Relaxed structures: GaAl2Sb3

One point defect at a time was put into GaAl2Sb3: Ga vacancy; Ga-on-Sb antisite (next to 3 Al and 1 Ga). The perfect cell has 24 atoms. Its lattice was held, and the atoms relaxed.

GaAl2Sb3 (P2), relaxed in LDA (CP2K):
{"group": "P2", "cell": {"a": 6.091, "b": 6.088, "c": 9.619, "beta": 108.4}, "sites": [["Al", "1a", 0, 0.0001, 0], ["Al", "1c", 0.5, 0.5002, 0], ["Al", "2e", 0.1669, 0.5001, 0.3338], ["Ga", "2e", 0.3331, 0, 0.6663], ["Sb", "1b", 0, 0.2484, 0.5], ["Sb", "1d", 0.5, 0.7513, 0.5], ["Sb", "2e", 0.1671, 0.7501, 0.8328], ["Sb", "2e", 0.3343, 0.2498, 0.1672]]}

A neutral Ga vacancy in GaAl2Sb3 (P2), 24-atom cell, relaxed in r2SCAN (our DFT code):
23
Lattice="6.1648 -0.0011 -6.1634 -6.1648 0.0011 -6.1634 -3.084 9.2445 0" pbc="T T T"
Al -3.065 9.209 -12.289
Sb -1.534 1.56 -10.779
Sb -1.507 7.584 -10.847
Al 0.04 3.147 -9.291
Al -3.068 6.107 -9.255
Al -0.039 9.183 -9.278
Al -6.143 9.235 -9.211
Sb -4.617 1.542 -7.677
Sb 1.547 1.55 -7.735
Sb -1.533 4.595 -7.682
Sb -4.595 7.657 -7.706
Sb 1.528 7.705 -7.697
Ga 3.099 3.101 -6.176
Ga -0.003 6.157 -6.159
Al -3.09 9.239 -6.162
Ga -3.116 3.118 -6.115
Sb -4.688 4.755 -4.731
Sb -1.565 1.538 -4.604
Sb 1.518 4.591 -4.63
Sb -1.523 7.716 -4.618
Al -3.097 6.174 -3.092
Al -0.028 3.101 -3.029
Sb -1.532 4.7 -1.485

A neutral Ga vacancy in GaAl2Sb3 (P2), 24-atom cell, relaxed in PBEsol (our DFT code):
23
Lattice="6.1438 -0.0005 -6.1443 -6.1438 0.0005 -6.1443 -3.0726 9.2083 0" pbc="T T T"
Al -3.018 9.145 -12.245
Sb -1.381 7.468 -10.929
Sb -1.519 1.512 -10.731
Al 0.04 3.153 -9.283
Al -3.055 6.18 -9.228
Al -6.113 9.16 -9.145
Sb -4.6 1.541 -7.657
Sb 1.539 1.541 -7.734
Sb -1.542 4.599 -7.678
Sb 1.534 7.671 -7.69
Sb -4.695 7.524 -7.547
Ga 3.11 3.07 -6.154
Al -3.11 9.206 -6.153
Ga -3.128 3.136 -6.096
Ga 0 6.135 -6.145
Sb -4.763 4.807 -4.808
Sb -1.564 1.572 -4.583
Sb 1.538 4.59 -4.606
Sb -1.533 7.679 -4.596
Al -3.089 6.083 -3.084
Al -6.185 9.134 -3.137
Al -0.029 3.125 -2.997
Sb -1.454 4.747 -1.381

A neutral Ga vacancy in GaAl2Sb3 (P2), 24-atom cell, relaxed in LDA (CP2K):
23
Lattice="6.0905 0.0029 -6.088 -6.0905 -0.0029 -6.088 -3.041 9.1259 0" pbc="T T T"
Al -2.99 9.069 -12.135
Sb -1.383 7.416 -10.807
Sb -1.504 1.505 -10.634
Al 0.04 3.121 -9.192
Al -0.034 9.058 -9.19
Al -3.025 6.106 -9.144
Al -6.058 9.084 -9.069
Sb 1.523 1.525 -7.659
Sb -4.56 1.525 -7.587
Sb -1.522 4.556 -7.605
Sb 1.524 7.61 -7.614
Sb -4.637 7.469 -7.5
Ga 3.079 3.046 -6.097
Ga 0.004 6.082 -6.089
Al -3.075 9.12 -6.095
Ga -3.09 3.101 -6.043
Sb -4.696 4.748 -4.736
Sb 1.524 4.548 -4.565
Sb -1.513 7.615 -4.556
Sb -1.547 1.548 -4.541
Al -3.059 6.051 -3.056
Al -0.025 3.091 -2.977
Sb -1.458 4.691 -1.397

A neutral Ga-on-Sb antisite (next to 3 Al and 1 Ga) in GaAl2Sb3 (P2), 24-atom cell, relaxed in r2SCAN (our DFT code):
24
Lattice="6.1648 -0.0011 -6.1634 -6.1648 0.0011 -6.1634 -3.084 9.2445 0" pbc="T T T"
Sb -1.547 1.548 -10.786
Sb -1.53 7.72 -10.789
Al 0.003 3.097 -9.246
Al -3.085 6.17 -9.241
Sb 1.54 1.536 -7.707
Sb -4.614 1.569 -7.7
Sb -1.56 4.619 -7.694
Sb -4.634 7.715 -7.693
Sb 1.531 7.711 -7.704
Al -6.157 0.015 -6.167
Ga 3.075 3.077 -6.165
Ga -6.172 6.162 -6.169
Ga -0.001 6.154 -6.173
Al -0.053 0.04 -6.086
Ga -2.967 3.03 -6.057
Sb -4.619 4.614 -4.658
Ga -1.567 1.529 -4.646
Sb 1.522 4.604 -4.631
Sb -1.544 7.698 -4.629
Al -3.002 0.047 -3.134
Al 3.073 0.007 -3.078
Al -0.056 3.03 -3.136
Al -3.095 6.157 -3.081
Sb -1.547 4.599 -1.55

A neutral Ga-on-Sb antisite (next to 3 Al and 1 Ga) in GaAl2Sb3 (P2), 24-atom cell, relaxed in PBEsol (our DFT code):
24
Lattice="6.1438 -0.0005 -6.1443 -6.1438 0.0005 -6.1443 -3.0726 9.2083 0" pbc="T T T"
Sb -1.542 1.543 -10.753
Sb -1.523 7.69 -10.751
Al 0.005 3.083 -9.215
Al -3.076 6.141 -9.215
Sb 1.538 1.525 -7.681
Sb -4.597 1.574 -7.675
Sb -1.553 4.598 -7.664
Sb -4.615 7.682 -7.668
Sb 1.525 7.685 -7.681
Ga -6.154 6.14 -6.15
Ga 0.003 6.129 -6.154
Al -6.134 0.016 -6.149
Al -0.06 0.04 -6.064
Ga 3.064 3.064 -6.148
Ga -2.961 3.016 -6.036
Ga -1.554 1.527 -4.632
Sb -4.602 4.597 -4.645
Sb 1.519 4.583 -4.617
Sb -1.535 7.666 -4.619
Al 3.06 0.007 -3.066
Al -2.991 0.051 -3.133
Al -0.069 3.013 -3.138
Al -3.082 6.132 -3.069
Sb -1.537 4.581 -1.54

A neutral Ga-on-Sb antisite (next to 3 Al and 1 Ga) in GaAl2Sb3 (P2), 24-atom cell, relaxed in LDA (CP2K):
24
Lattice="6.0905 0.0029 -6.088 -6.0905 -0.0029 -6.088 -3.041 9.1259 0" pbc="T T T"
Sb -1.526 1.526 -10.652
Sb -1.508 7.621 -10.652
Al 0.007 3.055 -9.13
Al -3.046 6.086 -9.129
Sb 1.524 1.513 -7.611
Sb -4.557 1.554 -7.605
Sb -1.538 4.556 -7.595
Sb -4.57 7.614 -7.598
Sb 1.517 7.62 -7.614
Al -6.081 0.012 -6.094
Ga 3.041 3.04 -6.091
Ga -6.096 6.082 -6.094
Ga 0.006 6.076 -6.1
Al -0.059 0.041 -6.008
Ga -2.934 2.987 -5.979
Ga -1.54 1.512 -4.587
Sb 1.509 4.545 -4.573
Sb -4.56 4.554 -4.598
Sb -1.519 7.6 -4.575
Al -2.967 0.049 -3.107
Al -0.064 2.987 -3.11
Al 3.034 0.009 -3.039
Al -3.051 6.077 -3.041
Sb -1.52 4.54 -1.529
